Relaxed structures: Ga4P3N

The amount of C in Ga4P3N was varied, by putting it in place of one P atom (site 2 of 3) in cells of 32 and 16 atoms. In each cell the atoms and the lattice relaxed.

Ga4P3N (Cm), relaxed in PBE (VASP):
{"group": "Cm", "cell": {"a": 13.825, "b": 3.734, "c": 6.442, "beta": 117.69}, "sites": [["Ga", "2a", 0.2491, 0, 0.9184], ["Ga", "2a", 0.2695, 0.5, 0.4326], ["Ga", "2a", 0.4862, 0, 0.7925], ["Ga", "2a", 0.4969, 0.5, 0.3619], ["N", "2a", 0.4365, 0.5, 0.5973], ["P", "2a", 0.1802, 0.5, 0.0139], ["P", "2a", 0.1936, 0, 0.5227], ["P", "2a", 0.438, 0, 0.1106]]}

Ga4P3N (Cm), relaxed in r2SCAN (GPAW):
{"group": "Cm", "cell": {"a": 13.77, "b": 3.71, "c": 6.407, "beta": 117.72}, "sites": [["Ga", "2a", 0.2491, 0, 0.9187], ["Ga", "2a", 0.2699, 0.5, 0.4324], ["Ga", "2a", 0.4856, 0, 0.7913], ["Ga", "2a", 0.4972, 0.5, 0.3627], ["N", "2a", 0.437, 0.5, 0.599], ["P", "2a", 0.1794, 0.5, 0.0136], ["P", "2a", 0.1935, 0, 0.5221], ["P", "2a", 0.4382, 0, 0.1103]]}

C substituting for P (site 2 of 3) in Ga4P3N (Cm), 8.33% C, relaxed in PBE (VASP):
32
Lattice="3.6654 6.382 0.0312 -3.6654 6.382 0.0312 -3.6654 0.0589 12.156" pbc="T T T"
P -1.833 5.337 2.162
P 1.833 5.324 2.241
P 0.019 2.116 2.339
P -0.019 8.498 2.37
Ga -0.029 4.28 3.108
Ga 0.029 10.662 3.14
Ga 1.833 7.434 3.325
Ga -1.833 7.385 3.391
N -1.833 1.039 5.305
P -3.619 4.3 5.402
P -0.047 4.3 5.402
N -1.833 7.372 5.412
Ga -3.652 8.331 5.969
Ga -0.014 8.331 5.969
Ga -1.833 11.915 6.099
Ga -1.833 5.494 6.435
P -3.709 2.189 8.282
P -3.622 8.571 8.313
P -5.498 5.33 8.44
C -1.833 5.361 8.495
Ga -1.833 7.267 9.089
Ga -5.498 7.521 9.101
Ga -3.464 4.409 9.252
Ga -3.867 10.791 9.283
N -3.626 4.318 11.343
P -5.498 7.545 11.402
P -1.833 7.548 11.401
N -3.705 10.7 11.374
Ga -5.498 5.202 11.92
Ga -1.833 5.227 12.02
Ga -3.66 2.432 12.074
Ga -3.671 8.814 12.106

C substituting for P (site 2 of 3) in Ga4P3N (Cm), 16.7% C, relaxed in PBE (VASP):
16
Lattice="-1.7981 -3.0973 5.9673 1.817 3.2462 6.0518 -3.6019 6.336 0.0731" pbc="T T T"
P -1.761 5.327 2.208
C -0.01 2.142 2.382
Ga -3.612 4.288 3.067
Ga -1.603 1.165 3.199
N -1.759 1.058 5.268
P 0.063 4.321 5.31
N -1.821 7.451 5.257
P -3.636 4.312 5.354
Ga -3.582 1.961 5.808
Ga 0.001 1.999 5.874
Ga -1.782 5.585 5.988
Ga -1.804 -0.799 6.291
P -0.035 2.254 8.208
P -1.77 5.374 8.362
Ga -1.786 0.931 8.983
Ga -3.777 4.436 9.168

C substituting for P (site 2 of 3) in Ga4P3N (Cm), 16.7% C, relaxed in r2SCAN (GPAW):
16
Lattice="-1.7877 -3.0886 5.9489 1.8064 3.2271 6.028 -3.5844 6.3102 0.0677" pbc="T T T"
P -1.752 5.307 2.187
C -0.012 2.125 2.37
Ga -3.593 4.271 3.056
Ga -1.6 1.151 3.195
N -1.81 7.421 5.236
N -1.754 1.049 5.253
P -3.618 4.288 5.336
P 0.061 4.297 5.29
Ga -3.567 1.945 5.781
Ga 0.002 1.984 5.842
Ga -1.774 5.559 5.969
Ga -1.795 -0.793 6.265
P -0.033 2.24 8.168
P -1.76 5.344 8.331
Ga -1.776 0.926 8.95
Ga -3.754 4.405 9.14
